Relaxed structures from a DFT study of interstitial Li in Cu2O (Pn-3m)

They can include metastable forms and reference structures, such as a clean host or a free molecule. Learned potentials proposed many of the starting structures, and made any amorphous part.

A periodic cell (Cu36LiO18, charge +1), relaxed in r2SCAN:
55
Lattice="0 -4.2466 -8.4931 -8.4931 0 4.2466 -4.2466 8.4931 0" pbc="T T T"
O -3.272 0.924 -7.343
Cu -4.266 -2.158 -6.403
Cu -6.522 4.21 -6.375
Cu -2.153 -0.134 -6.311
Cu -6.332 0.031 -6.344
Cu -4.451 1.941 -6.321
O -5.221 -1.013 -5.296
O -9.692 3.093 -5.283
O -5.471 3.119 -5.302
O -1.098 -1.183 -5.207
Cu -8.523 4.215 -4.38
Cu -6.402 -2.067 -4.343
Cu -4.375 4.202 -4.252
Cu -2.288 -2.205 -4.199
Cu -4.118 0.04 -4.213
Cu -8.33 -4.1 -4.132
Cu -8.508 -0.012 -4.13
Cu -10.729 2.057 -4.143
Cu -6.471 2.081 -4.143
O -3.022 1.199 -3.237
O -7.73 5.332 -3.113
O -7.185 -3.121 -3.027
O -7.465 1.018 -3.002
Cu -4.213 2.184 -2.208
Cu -6.511 4.281 -2.173
Cu -3.549 -1.465 -2.092
Cu -1.91 0.245 -2.087
Cu -8.52 2.22 -2.064
Cu -11.31 3.637 -2.067
Li -9.559 5.34 -2.12
Cu -4.284 6.423 -2.056
Cu -8.426 -2.162 -2.022
Cu -6.366 -0.115 -2.031
O -5.368 3.204 -1.184
O -9.545 3.492 -1.169
O -5.303 -1.346 -1.127
O -5.193 7.612 -0.959
Cu -4.32 -0.154 -0.063
Cu -6.393 2.148 -0.064
Cu -10.5 2.328 -0.057
Cu -8.498 -0.051 0.037
Cu -2.158 2.122 -0.011
Cu -4.306 4.2 -0.041
Cu -6.328 6.504 0.02
Cu -8.457 4.243 0.142
Cu -10.691 6.393 0.147
O -3.279 1.005 0.959
O -7.435 1.099 1.044
O -11.822 5.272 1.106
O -7.364 5.389 1.095
Cu -6.414 -0.022 2.107
Cu -8.451 2.199 2.142
Cu -8.558 6.337 2.149
Cu -10.669 4.267 2.163
O -9.556 3.226 3.224

A periodic cell (Cu36LiO18, charge +1), relaxed in HSE06:
55
Lattice="0 -4.2466 -8.4931 -8.4931 0 4.2466 -4.2466 8.4931 0" pbc="T T T"
O -3.343 1.092 -7.466
Cu -6.316 0.024 -6.355
Cu -2.216 0.08 -6.411
Cu -4.195 -2.148 -6.329
Cu -4.299 2.152 -6.287
Cu -6.335 4.13 -6.192
O -1.076 -0.932 -5.36
O -5.217 -1.01 -5.292
O -9.599 3.18 -5.284
O -5.23 3.168 -5.035
Cu -4.298 4.901 -4.816
Cu -6.348 -2.067 -4.285
Cu -2.148 -2 -4.289
Cu -10.718 2.138 -4.251
Cu -8.519 -0.037 -4.219
Cu -4.22 0.131 -4.22
Cu -6.461 2.075 -4.192
Cu -8.542 4.296 -4.242
O -7.513 -3.104 -3.283
O -3.245 1.334 -3.182
Li -4.258 3.19 -3.157
O -7.497 5.449 -3.226
O -7.471 0.991 -3.105
Cu -8.542 -1.94 -2.278
Cu -2.161 0.143 -2.221
Cu -6.482 4.326 -2.162
Cu -10.685 4.35 -2.196
Cu -4.326 6.311 -2.154
Cu -4.319 -2.076 -2.074
Cu -8.521 2.17 -2.147
Cu -6.403 -0.052 -2.002
Cu -4.274 1.473 -1.5
O -5.262 3.196 -1.328
O -5.389 7.475 -1.181
O -9.56 3.318 -1.149
O -5.402 -1.15 -0.886
Cu -0.059 0.027 -0.1
Cu -6.324 2.224 -0.133
Cu -4.319 4.248 -0.112
Cu -8.479 0.113 -0.029
Cu -10.54 2.211 -0.045
Cu -8.475 4.302 -0.014
Cu -6.385 6.397 -0.042
Cu -2.144 2.01 0.054
Cu -4.275 -0.187 0.222
Cu -10.705 6.23 0.163
O -7.343 1.155 0.999
O -11.805 5.078 1.133
O -7.404 5.331 1.09
O -3.147 0.923 1.18
Cu -6.373 0.037 2.12
Cu -8.451 2.139 2.1
Cu -10.56 4.215 2.194
Cu -8.504 6.336 2.19
O -9.557 3.089 3.242

A periodic cell (Cu36LiO18, net moment 1 μB), relaxed in HSE06:
55
Lattice="0 -4.2466 -8.4931 -8.4931 0 4.2466 -4.2466 8.4931 0" pbc="T T T"
O -3.254 0.928 -7.38
Cu -4.225 -2.142 -6.467
Cu -6.302 0.018 -6.396
Cu -6.489 4.204 -6.418
Cu -2.124 -0.119 -6.349
Cu -4.424 1.942 -6.348
O -5.158 -0.984 -5.366
O -9.705 3.052 -5.398
O -1.084 -1.2 -5.267
O -5.473 3.094 -5.331
Cu -6.28 -2.031 -4.358
Cu -8.599 4.149 -4.401
Cu -2.275 -2.234 -4.257
Cu -4.078 0.066 -4.253
Cu -4.385 4.172 -4.28
Cu -8.259 -4.074 -4.202
Cu -8.491 -0.011 -4.173
Cu -10.727 2.03 -4.227
Cu -6.475 2.057 -4.177
O -2.995 1.22 -3.263
O -7.735 5.263 -3.203
O -7.134 -3.071 -3.097
O -7.456 1 -3.026
Cu -4.197 2.165 -2.22
Cu -6.514 4.265 -2.2
Li -9.54 5.331 -2.175
Cu -8.393 -2.15 -2.082
Cu -3.518 -1.543 -2.118
Cu -6.34 -0.14 -2.078
Cu -1.896 0.224 -2.125
Cu -8.52 2.213 -2.115
Cu -11.287 3.672 -2.125
Cu -4.281 6.412 -2.101
O -5.349 3.201 -1.213
O -9.519 3.494 -1.208
O -5.302 -1.368 -1.141
O -5.137 7.63 -0.992
Cu -4.293 -0.161 -0.108
Cu -6.372 2.138 -0.105
Cu -10.483 2.343 -0.095
Cu -4.286 4.188 -0.065
Cu -8.504 -0.051 -0.027
Cu -2.126 2.123 -0.045
Cu -8.404 4.308 0.023
Cu -6.265 6.495 -0.018
Cu -10.697 6.293 0.058
O -3.246 1 0.92
O -7.44 1.099 0.979
O -11.831 5.236 1.075
O -7.318 5.379 1.053
Cu -6.417 -0.031 2.024
Cu -8.433 2.199 2.091
Cu -10.661 4.248 2.127
Cu -8.525 6.313 2.086
O -9.526 3.223 3.178

A periodic cell (Cu36LiO18, charge -1), relaxed in HSE06:
55
Lattice="0 -4.2466 -8.4931 -8.4931 0 4.2466 -4.2466 8.4931 0" pbc="T T T"
O -3.278 0.886 -7.38
Cu -4.205 -2.137 -6.48
Cu -2.127 -0.137 -6.354
Cu -6.289 0.021 -6.381
Cu -6.514 4.193 -6.41
Cu -4.429 1.937 -6.335
O -5.109 -0.959 -5.378
O -9.751 3.033 -5.421
O -1.079 -1.211 -5.276
O -5.524 3.071 -5.315
Cu -6.24 -2.006 -4.381
Cu -8.633 4.13 -4.427
Cu -2.288 -2.236 -4.27
Cu -4.4 4.153 -4.293
Cu -8.205 -4.053 -4.197
Cu -8.493 -0.012 -4.159
Cu -4.03 0.076 -4.241
Cu -10.768 2.024 -4.221
Cu -6.521 2.047 -4.158
O -2.955 1.245 -3.249
O -7.766 5.247 -3.239
O -7.084 -3.025 -3.105
O -7.474 0.985 -2.987
Cu -4.184 2.164 -2.222
Cu -6.534 4.277 -2.207
Li -9.533 5.34 -2.188
Cu -8.363 -2.144 -2.079
Cu -3.471 -1.575 -2.101
Cu -6.337 -0.156 -2.061
Cu -1.873 0.228 -2.094
Cu -8.535 2.23 -2.115
Cu -11.299 3.682 -2.124
Cu -4.299 6.412 -2.085
O -5.36 3.193 -1.239
O -9.502 3.537 -1.211
O -5.306 -1.396 -1.129
O -5.101 7.647 -0.949
Cu -4.268 -0.184 -0.125
Cu -6.378 2.139 -0.12
Cu -2.119 2.128 -0.054
Cu -10.481 2.379 -0.104
Cu -4.294 4.159 -0.078
Cu -8.514 -0.055 -0.029
Cu -8.378 4.334 0.015
Cu -6.257 6.491 -0.004
Cu -10.724 6.276 0.054
O -3.24 0.996 0.906
O -7.453 1.109 0.963
O -11.866 5.228 1.081
O -7.314 5.38 1.089
Cu -6.437 -0.03 2.003
Cu -8.425 2.213 2.09
Cu -10.676 4.254 2.125
Cu -8.541 6.304 2.099
O -9.524 3.239 3.173

A periodic cell (Cu36LiO18, charge +1), relaxed in DD-RSH-CAM:
55
Lattice="0 -4.2466 -8.4931 -8.4931 0 4.2466 -4.2466 8.4931 0" pbc="T T T"
O -3.33 1.096 -7.463
Cu -6.317 0.024 -6.362
Cu -2.211 0.073 -6.41
Cu -4.204 -2.147 -6.332
Cu -4.297 2.147 -6.285
Cu -6.349 4.123 -6.195
O -1.08 -0.949 -5.355
O -5.226 -1.011 -5.294
O -9.603 3.18 -5.296
O -5.239 3.16 -5.039
Cu -4.298 4.895 -4.815
Cu -6.354 -2.067 -4.281
Cu -2.163 -2.001 -4.286
Cu -10.712 2.142 -4.251
Cu -8.518 -0.039 -4.217
Cu -4.226 0.132 -4.228
Cu -6.445 2.064 -4.169
Cu -8.551 4.295 -4.249
O -7.509 -3.106 -3.265
O -3.244 1.33 -3.19
Li -4.261 3.191 -3.156
O -7.505 5.443 -3.231
O -7.474 0.986 -3.099
Cu -8.542 -1.945 -2.272
Cu -2.153 0.143 -2.231
Cu -10.668 4.346 -2.197
Cu -6.467 4.332 -2.181
Cu -4.317 -2.076 -2.075
Cu -8.523 2.164 -2.144
Cu -4.318 6.314 -2.15
Cu -6.412 -0.06 -1.999
Cu -4.277 1.478 -1.502
O -5.264 3.207 -1.322
O -5.381 7.484 -1.183
O -9.551 3.319 -1.146
O -5.394 -1.142 -0.888
Cu -0.056 0.031 -0.092
Cu -10.558 2.229 -0.052
Cu -6.337 2.238 -0.132
Cu -4.311 4.258 -0.112
Cu -8.479 0.101 -0.032
Cu -8.47 4.31 -0.015
Cu -6.377 6.407 -0.043
Cu -2.135 2.01 0.064
Cu -4.273 -0.182 0.219
Cu -10.691 6.231 0.166
O -7.352 1.158 0.993
O -11.797 5.081 1.136
O -7.399 5.339 1.085
O -3.153 0.927 1.175
Cu -6.379 0.041 2.111
Cu -8.45 2.139 2.104
Cu -10.579 4.192 2.203
Cu -8.503 6.337 2.185
O -9.553 3.086 3.247

A periodic cell (Cu36LiO18, net moment 1 μB), relaxed in DD-RSH-CAM:
55
Lattice="0 -4.2466 -8.4931 -8.4931 0 4.2466 -4.2466 8.4931 0" pbc="T T T"
O -3.253 0.949 -7.386
Cu -4.232 -2.137 -6.454
Cu -2.123 -0.12 -6.364
Cu -6.294 0.039 -6.385
Cu -6.474 4.212 -6.409
Cu -4.4 1.952 -6.345
O -5.163 -0.973 -5.365
O -9.716 3.028 -5.424
O -1.092 -1.213 -5.282
O -5.434 3.101 -5.333
Cu -8.641 4.11 -4.388
Cu -2.275 -2.273 -4.261
Cu -6.276 -2.013 -4.338
Cu -4.381 4.179 -4.254
Cu -8.261 -4.045 -4.199
Cu -8.49 -0.005 -4.183
Cu -4.08 0.084 -4.248
Cu -10.711 2.004 -4.249
Cu -6.446 2.054 -4.189
O -2.981 1.251 -3.262
O -7.761 5.212 -3.215
O -7.137 -3.069 -3.088
O -7.452 1.006 -3.048
Cu -4.196 2.18 -2.219
Cu -6.518 4.24 -2.22
Li -9.541 5.325 -2.169
Cu -8.407 -2.158 -2.087
Cu -3.526 -1.561 -2.125
Cu -6.357 -0.152 -2.088
Cu -1.919 0.216 -2.121
Cu -8.514 2.209 -2.126
Cu -11.281 3.686 -2.113
Cu -4.29 6.418 -2.104
O -5.354 3.197 -1.206
O -9.504 3.481 -1.194
O -5.334 -1.386 -1.141
O -5.115 7.656 -0.99
Cu -4.303 -0.164 -0.105
Cu -6.371 2.128 -0.106
Cu -10.482 2.37 -0.084
Cu -4.3 4.199 -0.061
Cu -8.52 -0.048 -0.038
Cu -2.128 2.114 -0.027
Cu -8.387 4.329 0.022
Cu -10.712 6.26 0.042
Cu -6.244 6.533 -0.006
O -3.258 1.002 0.947
O -7.448 1.1 0.975
O -7.291 5.397 1.05
O -11.829 5.229 1.097
Cu -6.422 -0.035 2.01
Cu -8.438 2.205 2.081
Cu -10.652 4.241 2.132
Cu -8.507 6.313 2.08
O -9.526 3.217 3.188

A periodic cell (Cu36LiO18, charge -1), relaxed in DD-RSH-CAM:
55
Lattice="0 -4.2466 -8.4931 -8.4931 0 4.2466 -4.2466 8.4931 0" pbc="T T T"
O -3.269 0.916 -7.385
Cu -4.215 -2.136 -6.484
Cu -2.131 -0.121 -6.357
Cu -6.291 0.014 -6.381
Cu -6.492 4.195 -6.413
Cu -4.436 1.927 -6.329
O -5.123 -0.97 -5.378
O -9.732 3.048 -5.431
O -1.084 -1.209 -5.289
O -5.491 3.087 -5.308
Cu -6.231 -2.018 -4.354
Cu -8.641 4.141 -4.403
Cu -2.288 -2.246 -4.285
Cu -4.053 0.083 -4.259
Cu -4.403 4.167 -4.256
Cu -8.229 -4.058 -4.212
Cu -8.497 -0.011 -4.162
Cu -10.745 2.02 -4.247
Cu -6.494 2.05 -4.159
O -2.98 1.228 -3.247
O -7.759 5.258 -3.221
O -7.097 -3.055 -3.102
O -7.473 0.992 -3.004
Cu -4.192 2.163 -2.213
Cu -6.532 4.27 -2.2
Li -9.539 5.332 -2.184
Cu -8.369 -2.15 -2.085
Cu -3.484 -1.564 -2.095
Cu -6.34 -0.159 -2.083
Cu -1.873 0.242 -2.113
Cu -8.532 2.231 -2.118
Cu -11.3 3.672 -2.116
Cu -4.29 6.414 -2.093
O -5.355 3.195 -1.223
O -9.508 3.526 -1.203
O -5.296 -1.388 -1.144
O -5.127 7.643 -0.979
Cu -4.301 -0.172 -0.102
Cu -6.379 2.13 -0.125
Cu -10.469 2.362 -0.079
Cu -4.293 4.173 -0.069
Cu -8.523 -0.047 -0.049
Cu -2.123 2.12 -0.044
Cu -8.387 4.354 0.005
Cu -10.705 6.264 0.043
Cu -6.242 6.495 0.019
O -3.248 0.991 0.916
O -7.459 1.105 0.956
O -11.843 5.231 1.088
O -7.311 5.375 1.088
Cu -6.437 -0.027 1.998
Cu -8.425 2.214 2.081
Cu -10.664 4.248 2.133
Cu -8.528 6.306 2.098
O -9.519 3.223 3.181

A periodic cell (Cu36LiO18, charge +1), relaxed in HSE06:
55
Lattice="0 -4.2466 -8.4931 -8.4931 0 4.2466 -4.2466 8.4931 0" pbc="T T T"
O -3.266 0.963 -7.35
Cu -4.262 -2.147 -6.412
Cu -6.483 4.218 -6.384
Cu -2.15 -0.1 -6.311
Cu -6.333 0.027 -6.344
Cu -4.43 1.969 -6.321
O -5.213 -1.005 -5.306
O -9.688 3.097 -5.303
O -5.438 3.133 -5.294
O -1.105 -1.181 -5.227
Cu -6.338 -2.053 -4.303
Cu -8.581 4.201 -4.323
Cu -8.354 -4.083 -4.158
Cu -2.267 -2.221 -4.209
Cu -4.133 0.054 -4.226
Cu -10.72 2.051 -4.178
Cu -6.45 2.082 -4.153
Cu -4.37 4.204 -4.222
Cu -8.508 -0.005 -4.145
O -3.047 1.18 -3.223
O -7.201 -3.114 -3.058
O -7.704 5.311 -3.125
O -7.462 1.027 -3.027
Cu -4.221 2.164 -2.175
Cu -6.501 4.273 -2.15
Cu -3.596 -1.5 -2.096
Cu -6.372 -0.112 -2.05
Cu -1.936 0.222 -2.095
Cu -8.522 2.207 -2.071
Cu -11.271 3.677 -2.072
Li -9.56 5.336 -2.112
Cu -4.294 6.419 -2.05
Cu -8.434 -2.154 -2.044
O -5.36 3.201 -1.153
O -5.319 -1.328 -1.108
O -9.538 3.458 -1.14
O -5.22 7.607 -0.968
Cu -6.394 2.138 -0.054
Cu -4.347 -0.133 -0.045
Cu -8.52 -0.042 0.015
Cu -2.161 2.12 0.003
Cu -10.5 2.301 -0.035
Cu -4.303 4.208 -0.022
Cu -6.318 6.491 0.033
Cu -8.445 4.301 0.091
Cu -10.696 6.332 0.112
O -3.278 0.999 0.973
O -7.454 1.09 1.034
O -11.818 5.267 1.127
O -7.361 5.388 1.101
Cu -6.426 -0.014 2.105
Cu -8.459 2.19 2.134
Cu -10.666 4.251 2.172
Cu -8.54 6.346 2.152
O -9.55 3.209 3.229
